Relaxed structures: SnSi4

One point defect at a time was put into SnSi4: Si vacancy (site 4 of 4); Si interstitial. The perfect cell has 50 atoms. Its lattice was held, and the atoms relaxed.

SnSi4 (Imma), relaxed in r2SCAN:
{"group": "Imma", "cell": {"a": 3.997, "b": 4.0, "c": 28.464}, "sites": [["Si", "4e", 0, 0.25, 0.1155], ["Si", "4e", 0, 0.25, 0.5232], ["Si", "4e", 0, 0.25, 0.7274], ["Si", "4e", 0, 0.25, 0.9303], ["Sn", "4e", 0, 0.25, 0.3286]]}

SnSi4 (started in Imma), relaxed in PBEsol (doubtful: it relaxed to a cell whose proportions differ from the given one's by over 8%):
{"group": "C2/c", "cell": {"a": 5.639, "b": 28.337, "c": 3.989, "beta": 134.94}, "sites": [["Si", "4e", 0, 0.0226, 0.75], ["Si", "4e", 0, 0.1806, 0.25], ["Si", "4e", 0, 0.2269, 0.75], ["Si", "4e", 0, 0.3651, 0.25], ["Sn", "4e", 0, 0.421, 0.75]]}

SnSi4 (Imma), relaxed in r2SCAN+rVV10:
{"group": "Imma", "cell": {"a": 3.987, "b": 3.991, "c": 28.397}, "sites": [["Si", "4e", 0, 0.25, 0.1155], ["Si", "4e", 0, 0.25, 0.5232], ["Si", "4e", 0, 0.25, 0.7274], ["Si", "4e", 0, 0.25, 0.9303], ["Sn", "4e", 0, 0.25, 0.3286]]}

A neutral Si vacancy (site 4 of 4) in SnSi4 (Imma), 50-atom cell, relaxed in r2SCAN:
49
Lattice="-4.0001 -7.9936 0 8.0002 -3.9968 0 -2.0001 5.9952 14.2321" pbc="T T T"
Si 3.832 -11.02 0.632
Si 4.048 -7.078 0.638
Si -0.048 -6.911 0.638
Si 0.168 -2.968 0.632
Sn 2.44 -2.978 2.018
Sn 5.561 -3.017 2.018
Sn -2.103 -6.978 2.231
Sn 2 -6.994 2.228
Sn -1.897 -3.014 2.231
Si 1.939 -9.043 3.759
Si -2 -4.996 3.839
Si 5.966 -4.961 3.758
Si 2.061 -4.946 3.759
Si 2.034 -1.034 3.758
Si 0 -0.999 5.048
Si -4.034 -5.007 5.088
Si 0.034 -4.985 5.088
Si 4.008 -5.009 5.12
Si 3.992 -0.986 5.12
Si -0.011 -2.991 6.42
Si 4 -2.998 6.449
Si 0.011 0.992 6.42
Si 0.02 -6.983 6.45
Si 3.981 -7.006 6.45
Si 2 -6.994 7.802
Si -2 -3.008 7.765
Si 1.991 -3.003 7.768
Si -1.991 1.004 7.768
Si 2 1.009 7.765
Si -2 -4.996 9.117
Si 1.983 -4.993 9.137
Si -1.991 -0.992 9.1
Si 1.991 -1.006 9.1
Si 6.017 -1.002 9.137
Si -3.983 -1.003 10.411
Si 0 -0.999 10.438
Si 3.983 -0.996 10.411
Si -0.024 -4.996 10.462
Si 0.024 2.997 10.462
Sn 4 -2.998 11.999
Sn -3.925 -2.981 12.067
Sn -0.099 -2.993 12.086
Sn 0.099 0.995 12.086
Sn 3.925 0.983 12.067
Si 1.978 -3.053 13.579
Si -1.978 1.054 13.579
Si -2 4.996 13.574
Si -2.028 -3.022 13.843
Si 2.028 1.024 13.843

A neutral Si vacancy (site 4 of 4) in SnSi4 (Imma), 50-atom cell, relaxed in PBEsol (doubtful: it relaxed to a cell whose proportions differ from the given one's by over 8%):
49
Lattice="-3.9857 -7.9747 0 7.9855 -3.9944 0 -1.9999 5.9846 14.1685" pbc="T T T"
Si 3.835 -10.994 0.629
Si 4.042 -7.029 0.63
Si -0.04 -6.934 0.63
Si 0.166 -2.97 0.629
Sn 2.461 -2.977 1.971
Sn 5.526 -3.012 1.971
Sn -2.091 -6.968 2.223
Sn 2.001 -6.982 2.226
Sn -1.893 -3.001 2.223
Si 1.946 -9.043 3.735
Si 2.055 -4.92 3.735
Si 5.96 -4.937 3.734
Si 2.027 -1.052 3.734
Si -1.992 -4.985 3.826
Si 0.001 -0.997 5.022
Si -4.024 -4.996 5.064
Si 0.04 -4.973 5.064
Si 4.003 -4.995 5.089
Si 3.984 -0.994 5.089
Si 0.025 -6.971 6.415
Si 3.977 -6.992 6.415
Si -0.012 -2.983 6.39
Si 3.993 -2.994 6.419
Si 0.013 0.989 6.39
Si -1.995 -2.999 7.73
Si 1.989 -3 7.732
Si -1.988 1.005 7.732
Si 1.997 1.005 7.73
Si 2.001 -6.982 7.764
Si -1.992 -4.985 9.076
Si 1.98 -4.987 9.096
Si -1.985 -0.986 9.058
Si 1.987 -1.008 9.058
Si 6.007 -1.002 9.096
Si -0.02 -4.984 10.418
Si -3.974 -1.002 10.365
Si 0.001 -0.997 10.396
Si 3.975 -0.992 10.365
Si 0.021 2.99 10.418
Sn 3.993 -2.994 11.944
Sn -3.895 -2.976 12.022
Sn -0.117 -2.987 12.041
Sn 0.118 0.992 12.041
Sn 3.897 0.982 12.022
Si 1.97 -3.028 13.52
Si -1.969 1.033 13.52
Si -1.999 4.987 13.508
Si -2.022 -3.099 13.833
Si 2.024 1.104 13.833

A neutral Si vacancy (site 4 of 4) in SnSi4 (Imma), 50-atom cell, relaxed in r2SCAN+rVV10:
49
Lattice="-3.9912 -7.9749 0 7.9824 -3.9875 0 -1.9956 5.9812 14.1983" pbc="T T T"
Si 3.82 -10.993 0.631
Si 4.041 -7.052 0.637
Si -0.049 -6.905 0.637
Si 0.172 -2.964 0.631
Sn 2.447 -2.971 2
Sn 5.535 -3.011 2
Sn -2.102 -6.962 2.225
Sn 1.996 -6.978 2.224
Sn -1.89 -3.006 2.225
Si 1.935 -9.027 3.745
Si 2.056 -4.929 3.745
Si 5.953 -4.944 3.745
Si 2.029 -1.037 3.745
Si -1.996 -4.984 3.83
Si 0 -0.997 5.033
Si -4.027 -4.996 5.073
Si 0.036 -4.972 5.073
Si 3.999 -4.996 5.105
Si 3.983 -0.985 5.105
Si 0.02 -6.966 6.433
Si 3.971 -6.99 6.433
Si -0.012 -2.983 6.403
Si 3.991 -2.991 6.433
Si 0.012 0.989 6.403
Si -1.996 -3 7.747
Si 1.987 -2.996 7.75
Si -1.987 1.002 7.75
Si 1.996 1.007 7.747
Si 1.996 -6.978 7.784
Si -1.996 -4.984 9.096
Si 1.979 -4.982 9.117
Si -1.986 -0.989 9.08
Si 1.986 -1.005 9.08
Si 6.004 -0.999 9.117
Si -0.023 -4.983 10.438
Si -3.974 -1.002 10.388
Si 0 -0.997 10.418
Si 3.974 -0.992 10.388
Si 0.023 2.99 10.438
Sn -3.912 -2.976 12.042
Sn 3.991 -2.991 11.972
Sn 3.912 0.982 12.042
Sn -0.103 -2.987 12.062
Sn 0.103 0.993 12.062
Si 1.972 -3.04 13.548
Si -1.972 1.046 13.548
Si -1.996 4.984 13.541
Si -2.024 -3.037 13.822
Si 2.024 1.043 13.822

A neutral Si interstitial in SnSi4 (Imma), 50-atom cell, spin-polarized, relaxed in r2SCAN:
51
Lattice="-4.0001 -7.9936 0 8.0002 -3.9968 0 -2.0001 5.9952 14.2321" pbc="T T T"
Si 0 -2.998 0.634
Si 3.996 -10.947 0.682
Si 0.004 -7.039 0.682
Si 4.005 -6.99 0.685
Si 3.995 -3.002 0.685
Sn -2 -6.994 2.27
Sn 2.002 -7.001 2.278
Sn -1.984 -2.997 2.271
Sn 1.984 -2.998 2.271
Sn 5.998 -2.991 2.278
Si 2 -8.993 3.872
Si -1.993 -4.999 3.86
Si 1.998 -4.998 3.861
Si 6.002 -4.994 3.861
Si 1.993 -0.997 3.86
Si -3.996 -4.993 5.148
Si 3.996 -1.002 5.148
Si 0 -5.004 5.151
Si 4 -4.996 5.151
Si 0 -0.991 5.151
Si 0 -2.998 6.445
Si -0.002 -7.005 6.462
Si 4.005 -6.998 6.463
Si 3.996 -2.994 6.463
Si 0.002 1.01 6.462
Si -1.991 -2.99 7.749
Si 1.991 -3.005 7.749
Si 2 0.999 7.75
Si 2.001 -6.999 7.768
Si -2.001 1.004 7.768
Si -1.931 -4.991 9.033
Si 1.931 -1.004 9.033
Si 2.004 -4.998 9.055
Si -2.004 -0.997 9.055
Si 6 -0.999 9.091
Si -4 -0.999 10.33
Si 3.936 -0.999 10.341
Si 0.064 2.998 10.341
Si 0.031 -4.972 10.357
Si -0.031 -1.023 10.357
Si -2 2.998 11.919
Sn -3.938 -2.95 11.985
Sn 0 -2.998 11.989
Sn 3.938 -3.045 11.985
Sn 0.053 0.943 11.978
Sn 3.947 1.055 11.978
Si -1.975 -3.026 13.623
Si 1.975 -2.969 13.623
Si -2 0.966 13.601
Si 2 0.999 13.646
Si -2 5.029 13.601

A neutral Si interstitial in SnSi4 (Imma), 50-atom cell, spin-polarized, relaxed in PBEsol (doubtful: it relaxed to a cell whose proportions differ from the given one's by over 8%):
51
Lattice="-3.9857 -7.9747 0 7.9855 -3.9944 0 -1.9999 5.9846 14.1685" pbc="T T T"
Si 0.002 -2.992 0.604
Si 3.992 -10.917 0.69
Si 0.012 -7.036 0.69
Si 4.002 -6.981 0.683
Si 3.988 -2.996 0.683
Sn -1.991 -6.979 2.268
Sn 2.009 -6.989 2.277
Sn -1.97 -2.989 2.252
Sn 1.974 -2.994 2.252
Sn 5.981 -2.989 2.277
Si -1.981 -4.982 3.845
Si 1.996 -4.986 3.846
Si 5.993 -4.991 3.846
Si 1.985 -1.001 3.845
Si 2.002 -8.976 3.863
Si -3.981 -4.979 5.126
Si 0.006 -4.993 5.131
Si 3.995 -4.989 5.131
Si -0.002 -0.99 5.131
Si 3.986 -1.005 5.126
Si 0.006 -6.993 6.429
Si 3.996 -6.987 6.431
Si 0.002 -2.992 6.413
Si 3.994 -2.991 6.431
Si -0.001 1.01 6.429
Si 2 -6.991 7.729
Si -1.987 -2.979 7.704
Si 1.991 -3.004 7.704
Si -1.996 1.008 7.729
Si 1.995 0.996 7.707
Si -1.936 -4.979 8.98
Si 1.998 -4.99 9.005
Si -1.993 -0.993 9.005
Si 1.941 -1.005 8.98
Si 5.988 -1.001 9.052
Si 0.025 -4.96 10.3
Si -3.991 -0.994 10.271
Si -0.021 -1.023 10.3
Si 3.926 -1.002 10.304
Si 0.064 2.994 10.304
Sn 0.002 -2.992 11.931
Sn 3.931 -3.05 11.934
Sn -3.926 -2.933 11.934
Sn 0.058 0.937 11.925
Sn 3.932 1.055 11.925
Si -1.998 2.993 11.911
Si -1.993 0.935 13.548
Si -2.002 5.051 13.548
Si -1.966 -3.019 13.563
Si 1.97 -2.964 13.563
Si 1.995 0.996 13.594

A neutral Si interstitial in SnSi4 (Imma), 50-atom cell, spin-polarized, relaxed in r2SCAN+rVV10:
51
Lattice="-3.9912 -7.9749 0 7.9824 -3.9875 0 -1.9956 5.9812 14.1983" pbc="T T T"
Si 0 -2.991 0.628
Si 3.987 -10.92 0.682
Si 0.004 -7.024 0.682
Si 3.997 -6.973 0.685
Si 3.986 -2.995 0.685
Sn -1.996 -6.978 2.265
Sn 1.999 -6.985 2.273
Sn -1.977 -2.99 2.264
Sn 1.977 -2.992 2.264
Sn 5.984 -2.984 2.273
Si 1.996 -8.972 3.863
Si -1.988 -4.986 3.85
Si 1.994 -4.986 3.852
Si 5.989 -4.983 3.852
Si 1.988 -0.995 3.85
Si -3.987 -4.981 5.135
Si 0.001 -4.993 5.139
Si 3.991 -4.984 5.14
Si -0.001 -0.988 5.139
Si 3.987 -1 5.135
Si -0.001 -6.99 6.446
Si 3.995 -6.982 6.447
Si 0 -2.991 6.428
Si 3.988 -2.986 6.447
Si 0.001 1.009 6.446
Si 1.997 -6.984 7.749
Si -1.987 -2.982 7.729
Si 1.987 -2.999 7.729
Si -1.997 1.003 7.749
Si 1.996 0.997 7.73
Si -1.926 -4.979 9.009
Si 1.999 -4.987 9.033
Si -1.999 -0.994 9.033
Si 1.926 -1.002 9.009
Si 5.987 -0.997 9.073
Si 0.031 -4.96 10.332
Si -3.991 -0.997 10.305
Si -0.031 -1.021 10.332
Si 3.922 -0.997 10.317
Si 0.069 2.991 10.317
Si -1.996 2.991 11.889
Sn 0 -2.991 11.961
Sn 3.927 -3.04 11.957
Sn -3.927 -2.942 11.957
Sn 0.055 0.94 11.95
Sn 3.936 1.053 11.95
Si -1.97 -3.019 13.592
Si 1.97 -2.962 13.592
Si -1.996 0.958 13.569
Si 1.996 0.997 13.616
Si -1.995 5.023 13.569
